Relaxed structures: PtAu

The crystal structure of PtAu was changed from Pm to CsCl type, P-6m2 or CuPt type. The composition was held, and the atoms and the lattice relaxed within each structure's symmetry.

PtAu (Pm), relaxed in PBEsol (Quantum ESPRESSO):
{"group": "Pm", "cell": {"a": 5.632, "b": 4.01, "c": 6.26, "beta": 115.82}, "sites": [["Au", "1a", 0.2489, 0, 0.5005], ["Au", "1b", 0.1263, 0.5, 0.7515], ["Au", "1b", 0.3755, 0.5, 0.2492], ["Au", "1b", 0.8714, 0.5, 0.2478], ["Pt", "1a", 0.5047, 0, 0.9989], ["Pt", "1a", 0.7457, 0, 0.5036], ["Pt", "1a", 0.997, 0, 0.9954], ["Pt", "1b", 0.6305, 0.5, 0.7532]]}
